Crystal record: In4Al3GaO12 (R3)

In4Al3GaO12 was built from InAlO3 (R3c; itself made from Al2O3 by substitution) by replacing 25% of the Al by Ga in an ordered pattern. Its cell repeats the parent's along one axis only, so it is a superlattice, whose gap and energy can be far from those of a well-mixed alloy.

The geometry is from PBE (our DFT code, 420 eV cutoff) under symmetry constraints. Single-point runs followed with the hybrid HSE06 (VASP). Values from the machine-learned potential MACE-MPA-0 follow a separate relaxation.

Computing times, on virtual CPUs of a shared Intel Xeon (Granite Rapids) server
Method | k-points | One run
PBE (our DFT code) | 4×4×4 | 80 s on 1 CPU
r2SCAN (our DFT code) | 4×4×4 | 2.7 min on 2 CPUs
HSE06 (VASP) | 2×2×2 | not given
MACE-MPA-0 | n/a | under 1 s on 1 CPU
One run is the wall time to compute the 20-atom cell from scratch, at fixed geometry with those k-points, plus any analysis of its bands, orbitals and charges, which differs between methods.

data_In4Al3GaO12
_symmetry_space_group_name_H-M 'R3'
_symmetry_Int_Tables_number 146
_cell_length_a 5.228
_cell_length_b 5.228
_cell_length_c 27.325
_cell_angle_alpha 90
_cell_angle_beta 90
_cell_angle_gamma 120
loop_
_atom_site_label
_atom_site_fract_x
_atom_site_fract_y
_atom_site_fract_z
O1 0.0645 0.3438 0.0385
O2 0.3912 0.0059 0.2071
O3 0.3121 0.2679 0.1213
O4 0.2797 0.3443 0.2894
Ga1 0 0 0.8234
Al1 0 0 0.324
Al2 0 0 0.5755
Al3 0 0 0.0734
In1 0 0 0.9339
In2 0 0 0.4328
In3 0 0 0.6838
In4 0 0 0.1841

Property | PBE | HSE06 | MACE-MPA-0
Band gap (eV) | 2.16 | 3.75 | n/a
Formation energy (eV/atom) | −2.056 | n/a | −2.249
Volume per atom (Å³) | 10.78 | n/a | 10.78
Bulk modulus (GPa) | 166 | n/a | 168
Harmonic-mean electron mass (m_e) | 0.245 | n/a | n/a

In PBE the gap is direct in this ordered cell; the valence edge is mainly O p; the conduction edge is mainly In s and O s.

At 0 K, PBE finds no imaginary vibration at the zone centre.